Relaxed structures: PdPt2Sb2

A uniaxial stress strained PdPt2Sb2 along [1-100]. Positive strain is tensile. Indices refer to the conventional cell of the ordered crystal (R-3m). The atoms and the rest of the lattice relaxed, so that the only stress is the imposed one.

PdPt2Sb2 (R-3m), relaxed in AM05 (SIESTA):
{"group": "R-3m", "cell": {"a": 4.061, "c": 20.673}, "sites": [["Pd", "3a", 0, 0, 0], ["Pt", "6c", 0, 0, 0.1335], ["Sb", "6c", 0, 0, 0.4083]]}

PdPt2Sb2 (R-3m), -2% uniaxial strain along [1-100], relaxed in r2SCAN (our DFT code):
{"group": "C2/m", "cell": {"a": 6.837, "b": 4.086, "c": 7.486, "beta": 108.2}, "sites": [["Pd", "2a", 0, 0, 0], ["Pt", "4i", 0.1332, 0, 0.393], ["Sb", "4i", 0.0859, 0.5, 0.7772]]}

PdPt2Sb2 (R-3m), -2% uniaxial strain along [1-100], relaxed in PBEsol (our DFT code):
{"group": "C2/m", "cell": {"a": 6.817, "b": 4.076, "c": 7.382, "beta": 108.39}, "sites": [["Pd", "2a", 0, 0, 0], ["Pt", "4i", 0.1338, 0, 0.3949], ["Sb", "4i", 0.0861, 0.5, 0.7785]]}

PdPt2Sb2 (R-3m), -2% uniaxial strain along [1-100], relaxed in HSE06 (our DFT code):
{"group": "C2/m", "cell": {"a": 6.823, "b": 4.077, "c": 7.443, "beta": 108.3}, "sites": [["Pd", "2a", 0, 0, 0], ["Pt", "4i", 0.1334, 0, 0.3939], ["Sb", "4i", 0.085, 0.5, 0.7749]]}

PdPt2Sb2 (R-3m), -1% uniaxial strain along [1-100], relaxed in r2SCAN (our DFT code):
{"group": "C2/m", "cell": {"a": 6.907, "b": 4.057, "c": 7.476, "beta": 108.17}, "sites": [["Pd", "2a", 0, 0, 0], ["Pt", "4i", 0.1321, 0, 0.3931], ["Sb", "4i", 0.0892, 0.5, 0.7771]]}

PdPt2Sb2 (R-3m), -1% uniaxial strain along [1-100], relaxed in PBEsol (our DFT code):
{"group": "C2/m", "cell": {"a": 6.887, "b": 4.046, "c": 7.373, "beta": 108.36}, "sites": [["Pd", "2a", 0, 0, 0], ["Pt", "4i", 0.1327, 0, 0.3949], ["Sb", "4i", 0.0895, 0.5, 0.7784]]}

PdPt2Sb2 (R-3m), -1% uniaxial strain along [1-100], relaxed in HSE06 (our DFT code):
{"group": "C2/m", "cell": {"a": 6.892, "b": 4.047, "c": 7.433, "beta": 108.22}, "sites": [["Pd", "2a", 0, 0, 0], ["Pt", "4i", 0.1324, 0, 0.394], ["Sb", "4i", 0.0882, 0.5, 0.7747]]}

PdPt2Sb2 (R-3m), +1% uniaxial strain along [1-100], relaxed in r2SCAN (our DFT code):
{"group": "C2/m", "cell": {"a": 7.046, "b": 4.002, "c": 7.452, "beta": 108.16}, "sites": [["Pd", "2a", 0, 0, 0], ["Pt", "4i", 0.1301, 0, 0.3934], ["Sb", "4i", 0.0951, 0.5, 0.7765]]}

PdPt2Sb2 (R-3m), +1% uniaxial strain along [1-100], relaxed in PBEsol (our DFT code):
{"group": "C2/m", "cell": {"a": 7.026, "b": 3.988, "c": 7.353, "beta": 108.36}, "sites": [["Pd", "2a", 0, 0, 0], ["Pt", "4i", 0.1307, 0, 0.3952], ["Sb", "4i", 0.0958, 0.5, 0.7779]]}

PdPt2Sb2 (R-3m), +1% uniaxial strain along [1-100], relaxed in HSE06 (our DFT code):
{"group": "C2/m", "cell": {"a": 7.032, "b": 3.991, "c": 7.413, "beta": 108.22}, "sites": [["Pd", "2a", 0, 0, 0], ["Pt", "4i", 0.1303, 0, 0.3943], ["Sb", "4i", 0.0947, 0.5, 0.774]]}

PdPt2Sb2 (R-3m), +2% uniaxial strain along [1-100], relaxed in r2SCAN (our DFT code):
{"group": "C2/m", "cell": {"a": 7.116, "b": 3.977, "c": 7.438, "beta": 108.16}, "sites": [["Pd", "2a", 0, 0, 0], ["Pt", "4i", 0.1293, 0, 0.3936], ["Sb", "4i", 0.0977, 0.5, 0.776]]}

PdPt2Sb2 (R-3m), +2% uniaxial strain along [1-100], relaxed in PBEsol (our DFT code):
{"group": "C2/m", "cell": {"a": 7.096, "b": 3.96, "c": 7.341, "beta": 108.36}, "sites": [["Pd", "2a", 0, 0, 0], ["Pt", "4i", 0.1298, 0, 0.3954], ["Sb", "4i", 0.0986, 0.5, 0.7775]]}

PdPt2Sb2 (R-3m), +2% uniaxial strain along [1-100], relaxed in HSE06 (our DFT code):
{"group": "C2/m", "cell": {"a": 7.101, "b": 3.964, "c": 7.401, "beta": 108.2}, "sites": [["Pd", "2a", 0, 0, 0], ["Pt", "4i", 0.1294, 0, 0.3943], ["Sb", "4i", 0.0974, 0.5, 0.7737]]}

PdPt2Sb2 (R-3m), +2% uniaxial strain along [1-100], relaxed in AM05 (SIESTA):
{"group": "C2/m", "cell": {"a": 7.174, "b": 3.991, "c": 7.27, "beta": 108.8}, "sites": [["Pd", "2a", 0, 0, 0], ["Pt", "4i", 0.1312, 0, 0.4004], ["Sb", "4i", 0.0988, 0.5, 0.7749]]}

PdPt2Sb2 (R-3m), +2% uniaxial strain along [1-100], other dimensions held, relaxed in r2SCAN (our DFT code):
{"group": "C2/m", "cell": {"a": 7.116, "b": 4.028, "c": 7.481, "beta": 108.49}, "sites": [["Pd", "2a", 0, 0, 0], ["Pt", "4i", 0.1296, 0, 0.3933], ["Sb", "4i", 0.0957, 0.5, 0.7747]]}

PdPt2Sb2 (R-3m), +2% uniaxial strain along [1-100], other dimensions held, relaxed in PBEsol (our DFT code):
{"group": "C2/m", "cell": {"a": 7.096, "b": 4.016, "c": 7.379, "beta": 108.7}, "sites": [["Pd", "2a", 0, 0, 0], ["Pt", "4i", 0.1303, 0, 0.3953], ["Sb", "4i", 0.0962, 0.5, 0.7761]]}

PdPt2Sb2 (R-3m), +2% uniaxial strain along [1-100], other dimensions held, relaxed in HSE06 (our DFT code):
{"group": "C2/m", "cell": {"a": 7.101, "b": 4.02, "c": 7.437, "beta": 108.56}, "sites": [["Pd", "2a", 0, 0, 0], ["Pt", "4i", 0.1299, 0, 0.3944], ["Sb", "4i", 0.0951, 0.5, 0.7717]]}
